Relaxed structures: Pb3Cd4S5Se2

In Pb3Cd4S5Se2, one Pb atom in 6 (site 3 of 3) was replaced by Al or Sn. All runs used one cell of 28 atoms, in which the atoms and the lattice relaxed.

Pb3Cd4S5Se2 (P1), relaxed in PBEsol (GPAW):
28
Lattice="6.6601 1.9993 -0.0095 -0.0007 7.9995 0.0029 -1.229 -3.9953 11.9935" pbc="T T T"
S 1.707 2.003 0.938
S 1.707 6.003 0.939
Pb 3.606 4.003 1.753
Pb 3.606 8.003 1.755
Se 5.576 2.005 2.764
Se 5.576 6.005 2.766
Cd 0.775 2.004 3.481
Cd 0.775 6.004 3.483
S 2.405 0.002 4.434
S 2.404 4.002 4.435
Cd 4.165 2.002 5.174
Cd 4.165 6.001 5.175
Se -0.549 2.001 5.912
Se -0.549 6.001 5.913
Cd 1.221 0 6.841
Cd 1.221 4 6.843
S 2.939 1.997 7.576
S 2.938 5.997 7.578
Pb 4.809 -0.001 8.513
Pb 4.809 3.999 8.514
S 0.207 -0.003 9.366
S 0.207 3.996 9.368
Cd 1.802 -1.998 10.158
Cd 1.801 2.002 10.159
S 3.343 0.007 11.039
S 3.343 4.007 11.041
Pb 5.395 -1.994 11.944
Pb 5.395 2.005 11.946

Sn substituting for Pb (site 3 of 3) in Pb3Cd4S5Se2 (P1), 1 in 6, relaxed in PBEsol (GPAW):
28
Lattice="6.6436 1.9983 -0.006 -0.0011 7.997 0.0045 -1.2202 -3.9915 11.962" pbc="T T T"
S 1.71 2.007 0.932
S 1.705 5.999 0.923
Pb 3.601 4.006 1.728
Pb 3.596 7.999 1.755
Se 5.564 2.004 2.759
Se 5.57 6.007 2.772
Cd 0.778 2.005 3.471
Cd 0.768 6.005 3.486
S 2.395 -0.003 4.426
S 2.412 4.004 4.439
Cd 4.161 2.003 5.164
Cd 4.161 6 5.167
Se -0.529 2.001 5.901
Se -0.561 6 5.941
Cd 1.216 0 6.832
Cd 1.228 4.001 6.834
S 2.972 1.956 7.58
S 2.962 6.03 7.58
Sn 4.771 0.007 8.468
Pb 4.807 4.002 8.504
S 0.179 -0.02 9.34
S 0.204 4.001 9.33
Cd 1.788 -1.995 10.135
Cd 1.775 2.001 10.146
S 3.356 0.009 10.974
S 3.339 4.013 11.016
Pb 5.384 -1.988 11.901
Pb 5.378 2.005 11.906
